Relaxed structures: Sn2Ge3Te5

The amount of Bi in Sn2Ge3Te5 was varied, by putting it in place of one Ge atom (site 3 of 3) in cells of 40 and 20 atoms. In each cell the atoms and the lattice relaxed.

Sn2Ge3Te5 (R3m), relaxed in rVV10 (our DFT code):
{"group": "R3m", "cell": {"a": 4.382, "c": 56.341}, "sites": [["Ge", "3a", 0, 0, 0.0009], ["Ge", "3a", 0, 0, 0.1993], ["Ge", "3a", 0, 0, 0.8024], ["Sn", "3a", 0, 0, 0.4014], ["Sn", "3a", 0, 0, 0.5999], ["Te", "3a", 0, 0, 0.0983], ["Te", "3a", 0, 0, 0.2968], ["Te", "3a", 0, 0, 0.4949], ["Te", "3a", 0, 0, 0.6933], ["Te", "3a", 0, 0, 0.8917]]}

Sn2Ge3Te5 (R3m), relaxed in LDA (VASP):
{"group": "R3m", "cell": {"a": 4.249, "c": 52.871}, "sites": [["Ge", "3a", 0, 0, 0.1977], ["Ge", "3a", 0, 0, 0.8013], ["Ge", "3a", 0, 0, 0.9996], ["Sn", "3a", 0, 0, 0.4003], ["Sn", "3a", 0, 0, 0.5986], ["Te", "3a", 0, 0, 0.1], ["Te", "3a", 0, 0, 0.2984], ["Te", "3a", 0, 0, 0.4962], ["Te", "3a", 0, 0, 0.6943], ["Te", "3a", 0, 0, 0.8926]]}

Bi substituting for Ge (site 3 of 3) in Sn2Ge3Te5 (R3m), 8.33% Bi, relaxed in r2SCAN+rVV10 (our DFT code):
{"group": "R3m", "cell": {"a": 8.618, "c": 54.936}, "sites": [["Bi", "3a", 0, 0, 0.1975], ["Ge", "3a", 0, 0, 0.001], ["Ge", "3a", 0, 0, 0.7996], ["Ge", "9b", 0.167, 0.3339, 0.3348], ["Ge", "9b", 0.1673, 0.3347, 0.5324], ["Ge", "9b", 0.1688, 0.3376, 0.1351], ["Sn", "3a", 0, 0, 0.4006], ["Sn", "3a", 0, 0, 0.6014], ["Sn", "9b", 0, 0.5, 0.6006], ["Sn", "9b", 0.1676, 0.3352, 0.7347], ["Te", "3a", 0, 0, 0.0983], ["Te", "3a", 0, 0, 0.2974], ["Te", "3a", 0, 0, 0.4947], ["Te", "3a", 0, 0, 0.6937], ["Te", "3a", 0, 0, 0.8917], ["Te", "9b", 0.0009, 0.5004, 0.0982], ["Te", "9b", 0.0053, 0.5027, 0.4936], ["Te", "9b", 0.1668, 0.3337, 0.027], ["Te", "9b", 0.1682, 0.3364, 0.631], ["Te", "9b", 0.175, 0.35, 0.2261]]}

Bi substituting for Ge (site 3 of 3) in Sn2Ge3Te5 (R3m), 8.33% Bi, relaxed in rVV10 (our DFT code):
{"group": "R3m", "cell": {"a": 8.801, "c": 56.612}, "sites": [["Bi", "3a", 0, 0, 0.1983], ["Ge", "3a", 0, 0, 0.0015], ["Ge", "3a", 0, 0, 0.8002], ["Ge", "9b", 0.1669, 0.3338, 0.335], ["Ge", "9b", 0.1677, 0.3353, 0.5324], ["Ge", "9b", 0.1686, 0.3371, 0.135], ["Sn", "3a", 0, 0, 0.401], ["Sn", "3a", 0, 0, 0.602], ["Sn", "9b", 0.0002, 0.5001, 0.6008], ["Sn", "9b", 0.1674, 0.3349, 0.7347], ["Te", "3a", 0, 0, 0.098], ["Te", "3a", 0, 0, 0.2971], ["Te", "3a", 0, 0, 0.4944], ["Te", "3a", 0, 0, 0.6935], ["Te", "3a", 0, 0, 0.8916], ["Te", "9b", 0.0006, 0.5003, 0.0979], ["Te", "9b", 0.0039, 0.502, 0.4935], ["Te", "9b", 0.1669, 0.3338, 0.0269], ["Te", "9b", 0.1682, 0.3365, 0.6307], ["Te", "9b", 0.1746, 0.3491, 0.2259]]}

Bi substituting for Ge (site 3 of 3) in Sn2Ge3Te5 (R3m), 8.33% Bi, relaxed in LDA (VASP):
{"group": "R3m", "cell": {"a": 8.553, "c": 52.839}, "sites": [["Bi", "3a", 0, 0, 0.8031], ["Ge", "3a", 0, 0, 0.0002], ["Ge", "3a", 0, 0, 0.202], ["Ge", "9b", 0.0005, 0.5003, 0.9999], ["Ge", "9b", 0.0025, 0.5013, 0.8024], ["Ge", "9b", 0.0043, 0.5021, 0.1991], ["Sn", "3a", 0, 0, 0.399], ["Sn", "3a", 0, 0, 0.6008], ["Sn", "9b", 0.0023, 0.5011, 0.5997], ["Sn", "9b", 0.1667, 0.3333, 0.7342], ["Te", "3a", 0, 0, 0.1074], ["Te", "3a", 0, 0, 0.3054], ["Te", "3a", 0, 0, 0.5039], ["Te", "3a", 0, 0, 0.7014], ["Te", "3a", 0, 0, 0.9], ["Te", "9b", 0.0002, 0.5001, 0.3055], ["Te", "9b", 0.0039, 0.502, 0.701], ["Te", "9b", 0.0167, 0.5083, 0.106], ["Te", "9b", 0.168, 0.3361, 0.2339], ["Te", "9b", 0.1715, 0.343, 0.8386]]}

Bi substituting for Ge (site 3 of 3) in Sn2Ge3Te5 (R3m), 16.7% Bi, relaxed in r2SCAN+rVV10 (our DFT code):
20
Lattice="-2.1275 3.6849 0 2.1275 3.6849 0 2.1275 1.2283 -37.6021" pbc="T T T"
Te 2.127 6.141 -36.269
Sn 2.127 3.685 -34.039
Te 0 4.913 -32.272
Ge 2.127 6.141 -30.349
Te 2.127 3.685 -28.796
Bi 0 4.913 -26.48
Te 2.127 6.141 -24.555
Sn 2.127 3.685 -22.286
Te 0 4.913 -20.542
Ge 0 2.457 -18.528
Te 2.127 3.685 -17.06
Sn 0 4.913 -14.802
Te 0 2.457 -13.095
Ge 2.127 3.685 -11.064
Te 0 4.913 -9.615
Ge 0 2.457 -7.579
Te 2.127 3.685 -6.129
Sn 0 4.913 -3.854
Te 0 2.457 -2.137
Ge 2.127 3.685 -0.136

Bi substituting for Ge (site 3 of 3) in Sn2Ge3Te5 (R3m), 16.7% Bi, relaxed in rVV10 (our DFT code):
20
Lattice="-2.1793 3.7747 0 2.1793 3.7747 0 2.1793 1.2582 -38.4965" pbc="T T T"
Te 2.179 6.291 -37.125
Sn 2.179 3.775 -34.828
Te 0 5.033 -33.04
Ge 2.179 6.291 -31.043
Te 2.179 3.775 -29.459
Bi 0 5.033 -27.113
Te 2.179 6.291 -25.187
Sn 2.179 3.775 -22.831
Te 0 5.033 -21.075
Ge 0 2.516 -18.967
Te 2.179 3.775 -17.484
Sn 0 5.033 -15.152
Te 0 2.516 -13.43
Ge 2.179 3.775 -11.321
Te 0 5.033 -9.851
Ge 0 2.516 -7.732
Te 2.179 3.775 -6.262
Sn 0 5.033 -3.928
Te 0 2.516 -2.196
Ge 2.179 3.775 -0.118

Bi substituting for Ge (site 3 of 3) in Sn2Ge3Te5 (R3m), 16.7% Bi, relaxed in LDA (VASP):
20
Lattice="-2.1091 3.6531 0 2.1091 3.6531 0 2.1091 1.2177 -36.31" pbc="T T T"
Te 2.109 6.088 -34.958
Sn 2.109 3.653 -32.974
Te 0 4.871 -31.073
Ge 2.109 6.088 -29.385
Te 2.109 3.653 -27.717
Bi 0 4.871 -25.624
Te 2.109 6.088 -23.658
Sn 2.109 3.653 -21.574
Te 0 4.871 -19.749
Ge 0 2.435 -17.953
Te 2.109 3.653 -16.398
Sn 0 4.871 -14.356
Te 0 2.435 -12.541
Ge 2.109 3.653 -10.759
Te 0 4.871 -9.2
Ge 0 2.435 -7.414
Te 2.109 3.653 -5.853
Sn 0 4.871 -3.825
Te 0 2.435 -1.981
Ge 2.109 3.653 -0.241
